Relaxed structures: Ba2YSbO6

In Ba2YSbO6, every Ba atom was replaced by Ca or Pb. Each began in the structure of Ba2YSbO6, and the atoms and the lattice relaxed within its symmetry.

Ba2YSbO6 (Fm-3m), relaxed in HSE06 (VASP):
{"group": "Fm-3m", "cell": {"a": 8.414}, "sites": [["Ba", "8c", 0.25, 0.25, 0.25], ["O", "24e", 0, 0, 0.2637], ["Sb", "4b", 0, 0, 0.5], ["Y", "4a", 0, 0, 0]]}

Ba2YSbO6 (Fm-3m), relaxed in SCAN+rVV10 (VASP):
{"group": "Fm-3m", "cell": {"a": 8.406}, "sites": [["Ba", "8c", 0.25, 0.25, 0.25], ["O", "24e", 0, 0, 0.2637], ["Sb", "4b", 0, 0, 0.5], ["Y", "4a", 0, 0, 0]]}

Ca2YSbO6 (Fm-3m), unstable to distortion according to a learned potential, relaxed in PBEsol (VASP):
{"group": "Fm-3m", "cell": {"a": 8.222}, "sites": [["Ca", "8c", 0.25, 0.25, 0.25], ["O", "24e", 0, 0, 0.2615], ["Sb", "4b", 0, 0, 0.5], ["Y", "4a", 0, 0, 0]]}

Ca2YSbO6 (Fm-3m), unstable to distortion according to a learned potential, relaxed in r2SCAN (VASP):
{"group": "Fm-3m", "cell": {"a": 8.233}, "sites": [["Ca", "8c", 0.25, 0.25, 0.25], ["O", "24e", 0, 0, 0.2627], ["Sb", "4b", 0, 0, 0.5], ["Y", "4a", 0, 0, 0]]}

Ca2YSbO6 (Fm-3m), unstable to distortion according to a learned potential, relaxed in SCAN+rVV10 (VASP):
{"group": "Fm-3m", "cell": {"a": 8.209}, "sites": [["Ca", "8c", 0.25, 0.25, 0.25], ["O", "24e", 0, 0, 0.2625], ["Sb", "4b", 0, 0, 0.5], ["Y", "4a", 0, 0, 0]]}

Pb2YSbO6 (Fm-3m), unstable to distortion according to a learned potential, relaxed in HSE06 (VASP):
{"group": "Fm-3m", "cell": {"a": 8.32}, "sites": [["O", "24e", 0, 0, 0.2635], ["Pb", "8c", 0.25, 0.25, 0.25], ["Sb", "4b", 0, 0, 0.5], ["Y", "4a", 0, 0, 0]]}

Pb2YSbO6 (Fm-3m), unstable to distortion according to a learned potential, relaxed in PBEsol (VASP):
{"group": "Fm-3m", "cell": {"a": 8.311}, "sites": [["O", "24e", 0, 0, 0.2623], ["Pb", "8c", 0.25, 0.25, 0.25], ["Sb", "4b", 0, 0, 0.5], ["Y", "4a", 0, 0, 0]]}

Pb2YSbO6 (Fm-3m), unstable to distortion according to a learned potential, relaxed in r2SCAN (VASP):
{"group": "Fm-3m", "cell": {"a": 8.334}, "sites": [["O", "24e", 0, 0, 0.2636], ["Pb", "8c", 0.25, 0.25, 0.25], ["Sb", "4b", 0, 0, 0.5], ["Y", "4a", 0, 0, 0]]}

Pb2YSbO6 (Fm-3m), held on the lattice of Ba2YSbO6, relaxed in HSE06 (VASP):
{"group": "Fm-3m", "cell": {"a": 8.414}, "sites": [["O", "24e", 0, 0, 0.2641], ["Pb", "8c", 0.25, 0.25, 0.25], ["Sb", "4b", 0, 0, 0.5], ["Y", "4a", 0, 0, 0]]}

Pb2YSbO6 (Fm-3m), held on the lattice of Ba2YSbO6, relaxed in PBEsol (VASP):
{"group": "Fm-3m", "cell": {"a": 8.399}, "sites": [["O", "24e", 0, 0, 0.2628], ["Pb", "8c", 0.25, 0.25, 0.25], ["Sb", "4b", 0, 0, 0.5], ["Y", "4a", 0, 0, 0]]}

Pb2YSbO6 (Fm-3m), held on the lattice of Ba2YSbO6, relaxed in r2SCAN (VASP):
{"group": "Fm-3m", "cell": {"a": 8.433}, "sites": [["O", "24e", 0, 0, 0.2642], ["Pb", "8c", 0.25, 0.25, 0.25], ["Sb", "4b", 0, 0, 0.5], ["Y", "4a", 0, 0, 0]]}
